Relaxed structures: SnSi6C

Biaxial strain was applied to SnSi6C in the (100) plane. Positive strain is tensile. Indices refer to the conventional cell of the ordered crystal (Pm). The atoms and the rest of the lattice relaxed, so that the only stress is the imposed one.

SnSi6C (Pm), relaxed in r2SCAN (our DFT code):
{"group": "Pm", "cell": {"a": 6.127, "b": 3.675, "c": 6.602, "beta": 90.06}, "sites": [["C", "1a", 0.94, 0, 0.1691], ["Si", "1a", 0.0593, 0, 0.9034], ["Si", "1a", 0.4354, 0, 0.8542], ["Si", "1a", 0.6221, 0, 0.1649], ["Si", "1b", 0.0495, 0.5, 0.2795], ["Si", "1b", 0.4439, 0.5, 0.311], ["Si", "1b", 0.5175, 0.5, 0.6575], ["Sn", "1b", 0.9323, 0.5, 0.6605]]}

SnSi6C (Pm), relaxed in SOGGA (VASP):
{"group": "Pm", "cell": {"a": 6.071, "b": 3.617, "c": 6.608, "beta": 90.16}, "sites": [["C", "1a", 0.9414, 0, 0.1743], ["Si", "1a", 0.0615, 0, 0.9099], ["Si", "1a", 0.4387, 0, 0.8554], ["Si", "1a", 0.625, 0, 0.164], ["Si", "1b", 0.0478, 0.5, 0.2776], ["Si", "1b", 0.4413, 0.5, 0.3067], ["Si", "1b", 0.5116, 0.5, 0.6526], ["Sn", "1b", 0.9327, 0.5, 0.6596]]}

SnSi6C (Pm), relaxed in WC (GPAW):
{"group": "Pm", "cell": {"a": 6.099, "b": 3.636, "c": 6.634, "beta": 90.11}, "sites": [["C", "1a", 0.9408, 0, 0.1716], ["Si", "1a", 0.0609, 0, 0.9075], ["Si", "1a", 0.4378, 0, 0.8556], ["Si", "1a", 0.6235, 0, 0.1643], ["Si", "1b", 0.0487, 0.5, 0.2783], ["Si", "1b", 0.4426, 0.5, 0.309], ["Si", "1b", 0.5132, 0.5, 0.6547], ["Sn", "1b", 0.9324, 0.5, 0.659]]}

SnSi6C (Pm), relaxed in r2SCAN+rVV10 (our DFT code):
{"group": "Pm", "cell": {"a": 6.116, "b": 3.665, "c": 6.59, "beta": 90.08}, "sites": [["C", "1a", 0.9402, 0, 0.1697], ["Si", "1a", 0.0594, 0, 0.9036], ["Si", "1a", 0.4356, 0, 0.8543], ["Si", "1a", 0.6224, 0, 0.165], ["Si", "1b", 0.0494, 0.5, 0.2795], ["Si", "1b", 0.4434, 0.5, 0.3107], ["Si", "1b", 0.5172, 0.5, 0.657], ["Sn", "1b", 0.9323, 0.5, 0.6602]]}

SnSi6C (Pm), relaxed in HSE06 (our DFT code):
{"group": "Pm", "cell": {"a": 6.114, "b": 3.669, "c": 6.582, "beta": 90.14}, "sites": [["C", "1a", 0.9406, 0, 0.1698], ["Si", "1a", 0.0591, 0, 0.9035], ["Si", "1a", 0.4357, 0, 0.8538], ["Si", "1a", 0.6232, 0, 0.1648], ["Si", "1b", 0.049, 0.5, 0.2799], ["Si", "1b", 0.4439, 0.5, 0.3099], ["Si", "1b", 0.5167, 0.5, 0.657], ["Sn", "1b", 0.9317, 0.5, 0.6611]]}

SnSi6C (Pm), -0.75% biaxial strain in the (100) plane, relaxed in r2SCAN (our DFT code):
{"group": "Pm", "cell": {"a": 6.14, "b": 3.649, "c": 6.551, "beta": 90.08}, "sites": [["C", "1a", 0.94, 0, 0.1697], ["Si", "1a", 0.0602, 0, 0.9033], ["Si", "1a", 0.435, 0, 0.8549], ["Si", "1a", 0.623, 0, 0.1652], ["Si", "1b", 0.0497, 0.5, 0.2793], ["Si", "1b", 0.4429, 0.5, 0.3104], ["Si", "1b", 0.5179, 0.5, 0.6572], ["Sn", "1b", 0.9313, 0.5, 0.66]]}

SnSi6C (Pm), -0.75% biaxial strain in the (100) plane, relaxed in PBEsol (our DFT code):
{"group": "Pm", "cell": {"a": 6.107, "b": 3.605, "c": 6.577, "beta": 90.14}, "sites": [["C", "1a", 0.9408, 0, 0.1726], ["Si", "1a", 0.062, 0, 0.9081], ["Si", "1a", 0.4375, 0, 0.8564], ["Si", "1a", 0.6251, 0, 0.1646], ["Si", "1b", 0.0487, 0.5, 0.2776], ["Si", "1b", 0.4413, 0.5, 0.3078], ["Si", "1b", 0.5133, 0.5, 0.654], ["Sn", "1b", 0.9314, 0.5, 0.6587]]}

SnSi6C (Pm), -0.75% biaxial strain in the (100) plane, relaxed in SOGGA (VASP):
{"group": "Pm", "cell": {"a": 6.089, "b": 3.589, "c": 6.56, "beta": 90.17}, "sites": [["C", "1a", 0.9412, 0, 0.1747], ["Si", "1a", 0.0625, 0, 0.9096], ["Si", "1a", 0.4382, 0, 0.8563], ["Si", "1a", 0.6261, 0, 0.1644], ["Si", "1b", 0.0481, 0.5, 0.2776], ["Si", "1b", 0.4402, 0.5, 0.3059], ["Si", "1b", 0.5122, 0.5, 0.6523], ["Sn", "1b", 0.9314, 0.5, 0.6591]]}

SnSi6C (Pm), -0.75% biaxial strain in the (100) plane, relaxed in WC (GPAW):
{"group": "Pm", "cell": {"a": 6.115, "b": 3.611, "c": 6.583, "beta": 90.13}, "sites": [["C", "1a", 0.9407, 0, 0.1722], ["Si", "1a", 0.0618, 0, 0.9072], ["Si", "1a", 0.4373, 0, 0.8563], ["Si", "1a", 0.6246, 0, 0.1647], ["Si", "1b", 0.049, 0.5, 0.2782], ["Si", "1b", 0.4415, 0.5, 0.3083], ["Si", "1b", 0.5139, 0.5, 0.6544], ["Sn", "1b", 0.9313, 0.5, 0.6587]]}

SnSi6C (Pm), -0.75% biaxial strain in the (100) plane, relaxed in r2SCAN+rVV10 (our DFT code):
{"group": "Pm", "cell": {"a": 6.13, "b": 3.639, "c": 6.54, "beta": 90.08}, "sites": [["C", "1a", 0.9401, 0, 0.1703], ["Si", "1a", 0.0604, 0, 0.9038], ["Si", "1a", 0.4353, 0, 0.8552], ["Si", "1a", 0.6234, 0, 0.1655], ["Si", "1b", 0.0495, 0.5, 0.2788], ["Si", "1b", 0.4424, 0.5, 0.3101], ["Si", "1b", 0.5176, 0.5, 0.6568], ["Sn", "1b", 0.9312, 0.5, 0.6595]]}

SnSi6C (Pm), -0.75% biaxial strain in the (100) plane, relaxed in HSE06 (our DFT code):
{"group": "Pm", "cell": {"a": 6.128, "b": 3.643, "c": 6.531, "beta": 90.16}, "sites": [["C", "1a", 0.9406, 0, 0.1705], ["Si", "1a", 0.06, 0, 0.9035], ["Si", "1a", 0.4354, 0, 0.8545], ["Si", "1a", 0.6243, 0, 0.1652], ["Si", "1b", 0.0491, 0.5, 0.2797], ["Si", "1b", 0.4429, 0.5, 0.3091], ["Si", "1b", 0.5171, 0.5, 0.6568], ["Sn", "1b", 0.9307, 0.5, 0.6607]]}

SnSi6C (Pm), -0.75% biaxial strain in the (100) plane, relaxed in HISS (our DFT code):
{"group": "Pm", "cell": {"a": 6.106, "b": 3.644, "c": 6.499, "beta": 90.13}, "sites": [["C", "1a", 0.9403, 0, 0.1696], ["Si", "1a", 0.0595, 0, 0.9024], ["Si", "1a", 0.435, 0, 0.854], ["Si", "1a", 0.6237, 0, 0.1653], ["Si", "1b", 0.0494, 0.5, 0.2803], ["Si", "1b", 0.4435, 0.5, 0.3098], ["Si", "1b", 0.5181, 0.5, 0.6576], ["Sn", "1b", 0.9305, 0.5, 0.6609]]}

SnSi6C (Pm), -1.5% biaxial strain in the (100) plane, relaxed in r2SCAN (our DFT code):
{"group": "Pm", "cell": {"a": 6.155, "b": 3.621, "c": 6.502, "beta": 90.07}, "sites": [["C", "1a", 0.9399, 0, 0.1704], ["Si", "1a", 0.0613, 0, 0.9036], ["Si", "1a", 0.4348, 0, 0.8558], ["Si", "1a", 0.6241, 0, 0.1657], ["Si", "1b", 0.0498, 0.5, 0.2786], ["Si", "1b", 0.4419, 0.5, 0.3097], ["Si", "1b", 0.5181, 0.5, 0.657], ["Sn", "1b", 0.9301, 0.5, 0.6592]]}

SnSi6C (Pm), -1.5% biaxial strain in the (100) plane, relaxed in PBEsol (our DFT code):
{"group": "Pm", "cell": {"a": 6.124, "b": 3.578, "c": 6.528, "beta": 90.16}, "sites": [["C", "1a", 0.9407, 0, 0.1731], ["Si", "1a", 0.063, 0, 0.908], ["Si", "1a", 0.437, 0, 0.8574], ["Si", "1a", 0.6263, 0, 0.1651], ["Si", "1b", 0.0491, 0.5, 0.2775], ["Si", "1b", 0.4402, 0.5, 0.307], ["Si", "1b", 0.5137, 0.5, 0.6537], ["Sn", "1b", 0.93, 0.5, 0.6583]]}

SnSi6C (Pm), -1.5% biaxial strain in the (100) plane, relaxed in SOGGA (VASP):
{"group": "Pm", "cell": {"a": 6.108, "b": 3.562, "c": 6.51, "beta": 90.18}, "sites": [["C", "1a", 0.9411, 0, 0.1751], ["Si", "1a", 0.0636, 0, 0.9095], ["Si", "1a", 0.4378, 0, 0.8573], ["Si", "1a", 0.6275, 0, 0.1648], ["Si", "1b", 0.0486, 0.5, 0.2777], ["Si", "1b", 0.4391, 0.5, 0.3049], ["Si", "1b", 0.5126, 0.5, 0.6518], ["Sn", "1b", 0.9298, 0.5, 0.6589]]}

SnSi6C (Pm), -1.5% biaxial strain in the (100) plane, relaxed in WC (GPAW):
{"group": "Pm", "cell": {"a": 6.133, "b": 3.583, "c": 6.533, "beta": 90.14}, "sites": [["C", "1a", 0.9406, 0, 0.1726], ["Si", "1a", 0.0627, 0, 0.907], ["Si", "1a", 0.4368, 0, 0.8572], ["Si", "1a", 0.6257, 0, 0.1651], ["Si", "1b", 0.0493, 0.5, 0.2781], ["Si", "1b", 0.4404, 0.5, 0.3076], ["Si", "1b", 0.5144, 0.5, 0.6541], ["Sn", "1b", 0.93, 0.5, 0.6583]]}

SnSi6C (Pm), -1.5% biaxial strain in the (100) plane, relaxed in r2SCAN+rVV10 (our DFT code):
{"group": "Pm", "cell": {"a": 6.146, "b": 3.611, "c": 6.491, "beta": 90.06}, "sites": [["C", "1a", 0.94, 0, 0.171], ["Si", "1a", 0.0615, 0, 0.9041], ["Si", "1a", 0.4351, 0, 0.8563], ["Si", "1a", 0.6245, 0, 0.166], ["Si", "1b", 0.0497, 0.5, 0.2779], ["Si", "1b", 0.4413, 0.5, 0.3094], ["Si", "1b", 0.5178, 0.5, 0.6566], ["Sn", "1b", 0.93, 0.5, 0.6586]]}

SnSi6C (Pm), -1.5% biaxial strain in the (100) plane, relaxed in HSE06 (our DFT code):
{"group": "Pm", "cell": {"a": 6.143, "b": 3.615, "c": 6.482, "beta": 90.2}, "sites": [["C", "1a", 0.9405, 0, 0.171], ["Si", "1a", 0.0608, 0, 0.9032], ["Si", "1a", 0.4347, 0, 0.8551], ["Si", "1a", 0.6252, 0, 0.1653], ["Si", "1b", 0.0495, 0.5, 0.2801], ["Si", "1b", 0.442, 0.5, 0.3084], ["Si", "1b", 0.5177, 0.5, 0.6564], ["Sn", "1b", 0.9296, 0.5, 0.6606]]}

SnSi6C (Pm), -1.5% biaxial strain in the (100) plane, relaxed in HISS (our DFT code):
{"group": "Pm", "cell": {"a": 6.12, "b": 3.616, "c": 6.45, "beta": 90.15}, "sites": [["C", "1a", 0.9403, 0, 0.1702], ["Si", "1a", 0.0604, 0, 0.9024], ["Si", "1a", 0.4346, 0, 0.8548], ["Si", "1a", 0.6247, 0, 0.1656], ["Si", "1b", 0.0496, 0.5, 0.2801], ["Si", "1b", 0.4425, 0.5, 0.309], ["Si", "1b", 0.5185, 0.5, 0.6573], ["Sn", "1b", 0.9294, 0.5, 0.6605]]}

SnSi6C (Pm), -2.25% biaxial strain in the (100) plane, relaxed in r2SCAN (our DFT code):
{"group": "Pm", "cell": {"a": 6.171, "b": 3.593, "c": 6.452, "beta": 90.07}, "sites": [["C", "1a", 0.9397, 0, 0.171], ["Si", "1a", 0.0624, 0, 0.9039], ["Si", "1a", 0.4345, 0, 0.857], ["Si", "1a", 0.6252, 0, 0.1663], ["Si", "1b", 0.0501, 0.5, 0.2776], ["Si", "1b", 0.4409, 0.5, 0.3091], ["Si", "1b", 0.5183, 0.5, 0.6568], ["Sn", "1b", 0.9289, 0.5, 0.6583]]}

SnSi6C (Pm), -2.25% biaxial strain in the (100) plane, relaxed in PBEsol (our DFT code):
{"group": "Pm", "cell": {"a": 6.143, "b": 3.55, "c": 6.478, "beta": 90.18}, "sites": [["C", "1a", 0.9406, 0, 0.1736], ["Si", "1a", 0.0641, 0, 0.9078], ["Si", "1a", 0.4365, 0, 0.8582], ["Si", "1a", 0.6276, 0, 0.1655], ["Si", "1b", 0.0495, 0.5, 0.2776], ["Si", "1b", 0.4391, 0.5, 0.306], ["Si", "1b", 0.5141, 0.5, 0.6532], ["Sn", "1b", 0.9285, 0.5, 0.6581]]}

SnSi6C (Pm), -2.25% biaxial strain in the (100) plane, relaxed in SOGGA (VASP):
{"group": "Pm", "cell": {"a": 6.128, "b": 3.535, "c": 6.46, "beta": 90.19}, "sites": [["C", "1a", 0.9411, 0, 0.1755], ["Si", "1a", 0.0648, 0, 0.9093], ["Si", "1a", 0.4373, 0, 0.8583], ["Si", "1a", 0.6289, 0, 0.1653], ["Si", "1b", 0.049, 0.5, 0.2778], ["Si", "1b", 0.4379, 0.5, 0.3038], ["Si", "1b", 0.5129, 0.5, 0.6513], ["Sn", "1b", 0.9281, 0.5, 0.6586]]}

SnSi6C (Pm), -2.25% biaxial strain in the (100) plane, relaxed in WC (GPAW):
{"group": "Pm", "cell": {"a": 6.152, "b": 3.556, "c": 6.483, "beta": 90.16}, "sites": [["C", "1a", 0.9406, 0, 0.173], ["Si", "1a", 0.0637, 0, 0.9066], ["Si", "1a", 0.4362, 0, 0.8583], ["Si", "1a", 0.627, 0, 0.1657], ["Si", "1b", 0.0497, 0.5, 0.2779], ["Si", "1b", 0.4393, 0.5, 0.3069], ["Si", "1b", 0.515, 0.5, 0.6539], ["Sn", "1b", 0.9285, 0.5, 0.6578]]}

SnSi6C (Pm), -2.25% biaxial strain in the (100) plane, relaxed in r2SCAN+rVV10 (our DFT code):
{"group": "Pm", "cell": {"a": 6.162, "b": 3.584, "c": 6.442, "beta": 90.07}, "sites": [["C", "1a", 0.9399, 0, 0.1715], ["Si", "1a", 0.0625, 0, 0.9041], ["Si", "1a", 0.4346, 0, 0.8571], ["Si", "1a", 0.6256, 0, 0.1664], ["Si", "1b", 0.05, 0.5, 0.2777], ["Si", "1b", 0.4404, 0.5, 0.3087], ["Si", "1b", 0.5181, 0.5, 0.6563], ["Sn", "1b", 0.9288, 0.5, 0.6582]]}

SnSi6C (Pm), -2.25% biaxial strain in the (100) plane, relaxed in HSE06 (our DFT code):
{"group": "Pm", "cell": {"a": 6.158, "b": 3.588, "c": 6.433, "beta": 90.14}, "sites": [["C", "1a", 0.9404, 0, 0.1719], ["Si", "1a", 0.0624, 0, 0.9043], ["Si", "1a", 0.4349, 0, 0.8568], ["Si", "1a", 0.6266, 0, 0.1664], ["Si", "1b", 0.0495, 0.5, 0.2778], ["Si", "1b", 0.4407, 0.5, 0.3076], ["Si", "1b", 0.5175, 0.5, 0.6563], ["Sn", "1b", 0.9281, 0.5, 0.6589]]}

SnSi6C (Pm), -2.25% biaxial strain in the (100) plane, relaxed in HISS (our DFT code):
{"group": "Pm", "cell": {"a": 6.136, "b": 3.589, "c": 6.401, "beta": 90.18}, "sites": [["C", "1a", 0.9403, 0, 0.1708], ["Si", "1a", 0.0613, 0, 0.9023], ["Si", "1a", 0.434, 0, 0.8554], ["Si", "1a", 0.6258, 0, 0.1658], ["Si", "1b", 0.0498, 0.5, 0.2803], ["Si", "1b", 0.4416, 0.5, 0.3081], ["Si", "1b", 0.5189, 0.5, 0.6569], ["Sn", "1b", 0.9282, 0.5, 0.6603]]}

SnSi6C (Pm), -2.25% biaxial strain in the (100) plane, other dimensions held, relaxed in r2SCAN (our DFT code):
{"group": "Pm", "cell": {"a": 6.126, "b": 3.593, "c": 6.452, "beta": 90.06}, "sites": [["C", "1a", 0.9401, 0, 0.1717], ["Si", "1a", 0.062, 0, 0.9043], ["Si", "1a", 0.4352, 0, 0.8565], ["Si", "1a", 0.6249, 0, 0.1663], ["Si", "1b", 0.0497, 0.5, 0.2776], ["Si", "1b", 0.4407, 0.5, 0.3088], ["Si", "1b", 0.5176, 0.5, 0.6563], ["Sn", "1b", 0.9298, 0.5, 0.6584]]}

SnSi6C (Pm), -2.25% biaxial strain in the (100) plane, other dimensions held, relaxed in PBEsol (our DFT code):
{"group": "Pm", "cell": {"a": 6.09, "b": 3.55, "c": 6.478, "beta": 90.13}, "sites": [["C", "1a", 0.9411, 0, 0.1747], ["Si", "1a", 0.0636, 0, 0.9086], ["Si", "1a", 0.4376, 0, 0.8574], ["Si", "1a", 0.6271, 0, 0.1651], ["Si", "1b", 0.049, 0.5, 0.2779], ["Si", "1b", 0.4391, 0.5, 0.3055], ["Si", "1b", 0.5129, 0.5, 0.6523], ["Sn", "1b", 0.9296, 0.5, 0.6585]]}

SnSi6C (Pm), -2.25% biaxial strain in the (100) plane, other dimensions held, relaxed in SOGGA (VASP):
{"group": "Pm", "cell": {"a": 6.071, "b": 3.535, "c": 6.46, "beta": 90.15}, "sites": [["C", "1a", 0.9416, 0, 0.1769], ["Si", "1a", 0.0643, 0, 0.9104], ["Si", "1a", 0.4384, 0, 0.8572], ["Si", "1a", 0.6284, 0, 0.1648], ["Si", "1b", 0.0484, 0.5, 0.2783], ["Si", "1b", 0.4379, 0.5, 0.3031], ["Si", "1b", 0.5117, 0.5, 0.6502], ["Sn", "1b", 0.9293, 0.5, 0.6592]]}

SnSi6C (Pm), -2.25% biaxial strain in the (100) plane, other dimensions held, relaxed in WC (GPAW):
{"group": "Pm", "cell": {"a": 6.098, "b": 3.556, "c": 6.483, "beta": 90.12}, "sites": [["C", "1a", 0.941, 0, 0.1741], ["Si", "1a", 0.0633, 0, 0.9075], ["Si", "1a", 0.4373, 0, 0.8574], ["Si", "1a", 0.6265, 0, 0.1653], ["Si", "1b", 0.0492, 0.5, 0.2783], ["Si", "1b", 0.4393, 0.5, 0.3062], ["Si", "1b", 0.5137, 0.5, 0.6529], ["Sn", "1b", 0.9295, 0.5, 0.6583]]}

SnSi6C (Pm), -2.25% biaxial strain in the (100) plane, other dimensions held, relaxed in r2SCAN+rVV10 (our DFT code):
{"group": "Pm", "cell": {"a": 6.116, "b": 3.584, "c": 6.442, "beta": 90.08}, "sites": [["C", "1a", 0.9403, 0, 0.1723], ["Si", "1a", 0.0621, 0, 0.9046], ["Si", "1a", 0.4354, 0, 0.8566], ["Si", "1a", 0.6253, 0, 0.1663], ["Si", "1b", 0.0497, 0.5, 0.2777], ["Si", "1b", 0.4403, 0.5, 0.3084], ["Si", "1b", 0.5173, 0.5, 0.6558], ["Sn", "1b", 0.9297, 0.5, 0.6583]]}

SnSi6C (Pm), -2.25% biaxial strain in the (100) plane, other dimensions held, relaxed in HSE06 (our DFT code):
{"group": "Pm", "cell": {"a": 6.113, "b": 3.588, "c": 6.433, "beta": 90.14}, "sites": [["C", "1a", 0.9408, 0, 0.1726], ["Si", "1a", 0.062, 0, 0.9048], ["Si", "1a", 0.4356, 0, 0.8563], ["Si", "1a", 0.6263, 0, 0.1663], ["Si", "1b", 0.0492, 0.5, 0.2779], ["Si", "1b", 0.4406, 0.5, 0.3073], ["Si", "1b", 0.5166, 0.5, 0.6557], ["Sn", "1b", 0.929, 0.5, 0.6591]]}

SnSi6C (Pm), -2.25% biaxial strain in the (100) plane, other dimensions held, relaxed in HISS (our DFT code):
{"group": "Pm", "cell": {"a": 6.088, "b": 3.589, "c": 6.401, "beta": 90.37}, "sites": [["C", "1a", 0.9409, 0, 0.1714], ["Si", "1a", 0.0598, 0, 0.9008], ["Si", "1a", 0.4337, 0, 0.8532], ["Si", "1a", 0.6248, 0, 0.1645], ["Si", "1b", 0.0497, 0.5, 0.2835], ["Si", "1b", 0.4421, 0.5, 0.3075], ["Si", "1b", 0.5192, 0.5, 0.6562], ["Sn", "1b", 0.9297, 0.5, 0.663]]}
